Relaxed structures: Nb2Ru

In Nb2Ru, every Ru atom was replaced by Fe, Ni or Os. Each began in the structure of Nb2Ru, and the atoms and the lattice relaxed within its symmetry.

Nb2Ru (P-3m1), relaxed in SCAN+rVV10 (VASP):
{"group": "P-3m1", "cell": {"a": 4.506, "c": 5.511}, "sites": [["Nb", "1a", 0, 0, 0], ["Nb", "1b", 0, 0, 0.5], ["Nb", "2d", "1/3", "2/3", 0.168], ["Ru", "2d", "1/3", "2/3", 0.6634]]}

Nb2Ru (P-3m1), relaxed in HSE12s (our DFT code):
{"group": "P-3m1", "cell": {"a": 4.502, "c": 5.486}, "sites": [["Nb", "1a", 0, 0, 0], ["Nb", "1b", 0, 0, 0.5], ["Nb", "2d", "1/3", "2/3", 0.1669], ["Ru", "2d", "1/3", "2/3", 0.6614]]}

Nb2Fe (P-3m1), relaxed in PBEsol (our DFT code):
{"group": "P-3m1", "cell": {"a": 4.387, "c": 5.368}, "sites": [["Fe", "2d", "1/3", "2/3", 0.6614], ["Nb", "1a", 0, 0, 0], ["Nb", "1b", 0, 0, 0.5], ["Nb", "2d", "1/3", "2/3", 0.1752]]}

Nb2Fe (P-3m1), relaxed in SCAN+rVV10 (VASP) (doubtful: a missing or small moment may come from starting with too little spin, or none):
{"group": "P-3m1", "cell": {"a": 4.399, "c": 5.401}, "sites": [["Fe", "2d", "1/3", "2/3", 0.6577], ["Nb", "1a", 0, 0, 0], ["Nb", "1b", 0, 0, 0.5], ["Nb", "2d", "1/3", "2/3", 0.1755]]}

Nb2Fe (P-3m1), relaxed in HSE12s (our DFT code) (doubtful: a missing or small moment may come from starting with too little spin, or none):
{"group": "P-3m1", "cell": {"a": 4.43, "c": 5.436}, "sites": [["Fe", "2d", "1/3", "2/3", 0.6573], ["Nb", "1a", 0, 0, 0], ["Nb", "1b", 0, 0, 0.5], ["Nb", "2d", "1/3", "2/3", 0.1719]]}

Nb2Fe (P-3m1), relaxed in HSE06 (our DFT code) (doubtful: a missing or small moment may come from starting with too little spin, or none):
{"group": "P-3m1", "cell": {"a": 4.412, "c": 5.408}, "sites": [["Fe", "2d", "1/3", "2/3", 0.6565], ["Nb", "1a", 0, 0, 0], ["Nb", "1b", 0, 0, 0.5], ["Nb", "2d", "1/3", "2/3", 0.1733]]}

Nb2Fe (P-3m1), relaxed in LDA (SIESTA):
{"group": "P-3m1", "cell": {"a": 4.353, "c": 5.337}, "sites": [["Fe", "2d", "1/3", "2/3", 0.6612], ["Nb", "1a", 0, 0, 0], ["Nb", "1b", 0, 0, 0.5], ["Nb", "2d", "1/3", "2/3", 0.1761]]}

Nb2Ni (P63/mmc), relaxed in PBEsol (our DFT code):
{"group": "P6_3/mmc", "cell": {"a": 4.451, "c": 5.305}, "sites": [["Nb", "2a", 0, 0, 0], ["Nb", "2c", "1/3", "2/3", 0.25], ["Ni", "2d", "1/3", "2/3", 0.75]]}

Nb2Ni (P63/mmc), relaxed in SCAN+rVV10 (VASP):
{"group": "P6_3/mmc", "cell": {"a": 4.5, "c": 5.229}, "sites": [["Nb", "2a", 0, 0, 0], ["Nb", "2c", "1/3", "2/3", 0.25], ["Ni", "2d", "1/3", "2/3", 0.75]]}

Nb2Ni (P63/mmc), relaxed in HSE12s (our DFT code):
{"group": "P6_3/mmc", "cell": {"a": 4.55, "c": 5.135}, "sites": [["Nb", "2a", 0, 0, 0], ["Nb", "2c", "1/3", "2/3", 0.25], ["Ni", "2d", "1/3", "2/3", 0.75]]}

Nb2Ni (P63/mmc), relaxed in HSE06 (our DFT code):
{"group": "P6_3/mmc", "cell": {"a": 4.556, "c": 5.142}, "sites": [["Nb", "2a", 0, 0, 0], ["Nb", "2c", "1/3", "2/3", 0.25], ["Ni", "2d", "1/3", "2/3", 0.75]]}

Nb2Ni (P63/mmc), relaxed in LDA (SIESTA):
{"group": "P6_3/mmc", "cell": {"a": 4.393, "c": 5.303}, "sites": [["Nb", "2a", 0, 0, 0], ["Nb", "2c", "1/3", "2/3", 0.25], ["Ni", "2d", "1/3", "2/3", 0.75]]}

Nb2Fe (P-3m1), held on the lattice of Nb2Ru, spin-polarized, relaxed in r2SCAN (our DFT code):
{"group": "P-3m1", "cell": {"a": 4.527, "c": 5.531}, "sites": [["Fe", "2d", "1/3", "2/3", 0.6643], ["Nb", "1a", 0, 0, 0], ["Nb", "1b", 0, 0, 0.5], ["Nb", "2d", "1/3", "2/3", 0.1744]]}

Nb2Fe (P-3m1), held on the lattice of Nb2Ru, spin-polarized, relaxed in PBEsol (our DFT code):
{"group": "P-3m1", "cell": {"a": 4.496, "c": 5.485}, "sites": [["Fe", "2d", "1/3", "2/3", 0.6657], ["Nb", "1a", 0, 0, 0], ["Nb", "1b", 0, 0, 0.5], ["Nb", "2d", "1/3", "2/3", 0.1762]]}

Nb2Fe (P-3m1), held on the lattice of Nb2Ru, spin-polarized, relaxed in SCAN+rVV10 (VASP):
{"group": "P-3m1", "cell": {"a": 4.506, "c": 5.511}, "sites": [["Fe", "2d", "1/3", "2/3", 0.6642], ["Nb", "1a", 0, 0, 0], ["Nb", "1b", 0, 0, 0.5], ["Nb", "2d", "1/3", "2/3", 0.1764]]}

Nb2Fe (P-3m1), held on the lattice of Nb2Ru, spin-polarized, relaxed in HSE06 (our DFT code) (doubtful):
{"group": "P-3m1", "cell": {"a": 4.509, "c": 5.492}, "sites": [["Fe", "2d", "1/3", "2/3", 0.6595], ["Nb", "1a", 0, 0, 0], ["Nb", "1b", 0, 0, 0.5], ["Nb", "2d", "1/3", "2/3", 0.1681]]}

Nb2Fe (P-3m1), held on the lattice of Nb2Ru, spin-polarized, relaxed in LDA (SIESTA) (doubtful):
{"group": "P-3m1", "cell": {"a": 4.476, "c": 5.463}, "sites": [["Fe", "2d", "1/3", "2/3", 0.6599], ["Nb", "1a", 0, 0, 0], ["Nb", "1b", 0, 0, 0.5], ["Nb", "2d", "1/3", "2/3", 0.1774]]}
